Pd2Sn2SeS5 (Cm)

Pd2Sn2SeS5 was built from PdSnSe3 (C2/m) by replacing 83.3% of the Se by S in an ordered pattern.

r2SCAN+rVV10: meta-GGA DFT (our DFT code), gave the structure
HSE06: hybrid DFT (our DFT code), at the r2SCAN+rVV10 geometry
rVV10: plane-wave DFT (our DFT code), relaxed for itself

Computing times, on virtual CPUs of a shared AMD EPYC server
Method | k-points | One run
r2SCAN+rVV10 (our DFT code) | 6×6×3 | 94 s on 1 CPU
rVV10 (our DFT code) | 6×6×3 | 63 s on 1 CPU
HSE06 (our DFT code) | 4×4×2 | 56 s on 2 CPUs
DSH (VASP) | 4×4×2 | not given
One run is the wall time to compute the 10-atom cell from scratch, at fixed geometry with those k-points, plus any analysis of its bands, orbitals and charges, which differs between methods. One run of DSH (VASP) leaves out the run for its permittivity.

The formation energy's elemental references include the S8 molecule.

The crystal is monoclinic, Cm (No. 8), with a = 14.802 Å, b = 3.619 Å, c = 9.395 Å, β = 108.2°. Its sites are S 2a (0.8727, 0, 0.013), 2a (0.1377, 0, 0.989), 2a (0.6777, 0, 0.639), 2a (0.3191, 0, 0.353), 2a (0.5878, 0, 0.305); Se 2a (0.4060, 0, 0.703); Pd 2a (0.8763, 0, 0.519), 2a (0.1190, 0, 0.475); Sn 2a (0.5873, 0, 0.815), 2a (0.4163, 0, 0.189).

Property | r2SCAN+rVV10 | HSE06 | rVV10
Band gap (eV) | 1.10 | 1.89 | 0.75
Formation energy (eV/atom) | −0.465 | n/a | −0.405
Volume per atom (Å³) | 23.91 | n/a | 24.59
Bulk modulus (GPa) | n/a | n/a | 30
Harmonic-mean electron mass (m_e) | 0.382 | n/a | 0.351
Harmonic-mean hole mass (m_e) | 1.27 | n/a | 1.50

In r2SCAN+rVV10 the gap is indirect; the valence edge is mainly S p and Pd d; the conduction edge is mainly Pd d and S p.

At 0 K, r2SCAN+rVV10 finds no imaginary vibration at the zone centre.